Relaxed structures: Si2GeO6

Biaxial strain was applied to Si2GeO6 in the (010) plane. Positive strain is tensile. Indices refer to the conventional cell of the ordered crystal (C2). On the hexagonal axes of the simpler crystal in which Ge and Si aren't told apart, (010) is of the type {11-20}. The atoms and the rest of the lattice relaxed, so that the only stress is the imposed one.

Si2GeO6 (C2), -1.6% biaxial strain in the (010) plane, relaxed in PBE:
{"group": "C2", "cell": {"a": 8.665, "b": 5.03, "c": 5.483, "beta": 90.66}, "sites": [["Ge", "2a", 0, 0.4685, 0], ["O", "4c", 0.0615, 0.6721, 0.7603], ["O", "4c", 0.1476, 0.2609, 0.1095], ["O", "4c", 0.211, 0.0656, 0.5508], ["Si", "4c", 0.2297, 0.7672, 0.6618]]}

Si2GeO6 (C2), -0.8% biaxial strain in the (010) plane, relaxed in PBE:
{"group": "C2", "cell": {"a": 8.735, "b": 5.014, "c": 5.528, "beta": 90.66}, "sites": [["Ge", "2a", 0, 0.4694, 0], ["O", "4c", 0.0648, 0.6725, 0.7637], ["O", "4c", 0.1452, 0.2611, 0.1133], ["O", "4c", 0.2121, 0.0651, 0.5505], ["Si", "4c", 0.2311, 0.7666, 0.6624]]}

Si2GeO6 (C2), +0.8% biaxial strain in the (010) plane, relaxed in PBE:
{"group": "C2", "cell": {"a": 8.876, "b": 4.987, "c": 5.617, "beta": 90.66}, "sites": [["Ge", "2a", 0, 0.4716, 0], ["O", "4c", 0.0715, 0.6738, 0.7712], ["O", "4c", 0.1403, 0.2625, 0.1212], ["O", "4c", 0.214, 0.0629, 0.5488], ["Si", "4c", 0.2339, 0.7651, 0.6636]]}

Si2GeO6 (C2), +1.6% biaxial strain in the (010) plane, relaxed in PBE:
{"group": "C2", "cell": {"a": 8.947, "b": 4.978, "c": 5.662, "beta": 90.66}, "sites": [["Ge", "2a", 0, 0.4731, 0], ["O", "4c", 0.0751, 0.6749, 0.7756], ["O", "4c", 0.1374, 0.2636, 0.1256], ["O", "4c", 0.2148, 0.0609, 0.5474], ["Si", "4c", 0.2354, 0.7641, 0.6641]]}

Si2GeO6 (C2), +1.6% biaxial strain in the (010) plane, other dimensions held, relaxed in PBE:
{"group": "C2", "cell": {"a": 8.947, "b": 4.999, "c": 5.662, "beta": 90.66}, "sites": [["Ge", "2a", 0, 0.4743, 0], ["O", "4c", 0.0752, 0.6757, 0.7761], ["O", "4c", 0.1372, 0.2655, 0.1259], ["O", "4c", 0.2148, 0.0581, 0.5452], ["Si", "4c", 0.2355, 0.7636, 0.6639]]}
